Relaxed structures: TiC

Films of TiC with (110) faces were cut to different thicknesses. Each has the bulk's composition, and bare surfaces. The in-plane lattice was held at the bulk's, and all atoms relaxed.

The (110) surface of TiC (F-43m), 5.0 Å film, relaxed in PBEsol (Quantum ESPRESSO):
6
Lattice="4.6853 0 0 0 3.313 0 0 0 16.3396" pbc="T T F"
Ti 3.463 0 6.579
C 2.408 1.656 6.581
C 4.632 0 8.17
Ti 1.195 1.656 8.17
Ti 3.463 0 9.761
C 2.408 1.656 9.759

The (110) surface of TiC (F-43m), 6.7 Å film, relaxed in PBEsol (Quantum ESPRESSO):
8
Lattice="4.6853 0 0 0 3.313 0 0 0 18.0095" pbc="T T F"
Ti 3.475 0 6.594
C 2.414 1.656 6.615
C 4.657 0 8.153
Ti 1.167 1.656 8.153
Ti 3.51 0 9.857
C 2.314 1.656 9.857
C 0.071 0 11.394
Ti 1.132 1.656 11.416

The (110) surface of TiC (F-43m), 8.3 Å film, relaxed in PBEsol (Quantum ESPRESSO):
10
Lattice="4.6853 0 0 0 3.313 0 0 0 19.6793" pbc="T T F"
Ti 3.488 0 6.592
C 2.432 1.656 6.628
C 4.65 0 8.169
Ti 1.166 1.656 8.164
Ti 3.488 0 9.84
C 2.324 1.656 9.84
C 4.65 0 11.51
Ti 1.166 1.656 11.515
Ti 3.488 0 13.088
C 2.432 1.656 13.052

The (110) surface of TiC (F-43m), 10.0 Å film, relaxed in PBEsol (Quantum ESPRESSO):
12
Lattice="4.6853 0 0 0 3.313 0 0 0 21.3491" pbc="T T F"
Ti 3.498 0 6.603
C 2.439 1.656 6.635
C 4.662 0 8.177
Ti 1.175 1.656 8.169
Ti 3.482 0 9.849
C 2.314 1.656 9.86
C 4.657 0 11.49
Ti 1.139 1.656 11.5
Ti 3.517 0 13.18
C 2.319 1.656 13.172
C 0.097 0 14.715
Ti 1.155 1.656 14.746
